Relaxed structures: YN

Films of YN with (001) faces were cut to different thicknesses. Each has the bulk's composition, and bare surfaces. The in-plane lattice was held at the bulk's, and all atoms relaxed.

YN (Fm-3m), relaxed in LDA (GPAW):
{"group": "Fm-3m", "cell": {"a": 4.81}, "sites": [["N", "4b", 0, 0, 0.5], ["Y", "4a", 0, 0, 0]]}

The (001) surface of YN (Fm-3m), 7.2 Å film, relaxed in LDA (GPAW):
6
Lattice="3.401 0 0 0 3.401 0 0 0 17.8219" pbc="T T F"
N 0 0 6.603
Y 1.7 1.7 6.565
Y 0 0 8.911
N 1.7 1.7 8.911
N 0 0 11.219
Y 1.7 1.7 11.257

The (001) surface of YN (Fm-3m), 9.6 Å film, relaxed in LDA (GPAW):
8
Lattice="3.401 0 0 0 3.401 0 0 0 20.2328" pbc="T T F"
N 0 0 6.62
Y 1.7 1.7 6.565
Y 0 0 8.914
N 1.7 1.7 8.881
Y 1.7 1.7 11.319
N 0 0 11.352
N 1.7 1.7 13.613
Y 0 0 13.668

The (001) surface of YN (Fm-3m), 12.1 Å film, relaxed in LDA (GPAW):
10
Lattice="3.401 0 0 0 3.401 0 0 0 22.6438" pbc="T T F"
N 0 0 6.62
Y 1.7 1.7 6.569
Y 0 0 8.917
N 1.7 1.7 8.893
N 0 0 11.322
Y 1.7 1.7 11.322
Y 0 0 13.727
N 1.7 1.7 13.751
N 0 0 16.024
Y 1.7 1.7 16.075

The (001) surface of YN (Fm-3m), 14.5 Å film, relaxed in LDA (GPAW):
12
Lattice="3.401 0 0 0 3.401 0 0 0 25.0547" pbc="T T F"
N 0 0 6.623
Y 1.7 1.7 6.571
Y 0 0 8.92
N 1.7 1.7 8.893
N 0 0 11.334
Y 1.7 1.7 11.325
Y 0 0 13.729
N 1.7 1.7 13.72
Y 1.7 1.7 16.134
N 0 0 16.162
N 1.7 1.7 18.431
Y 0 0 18.484
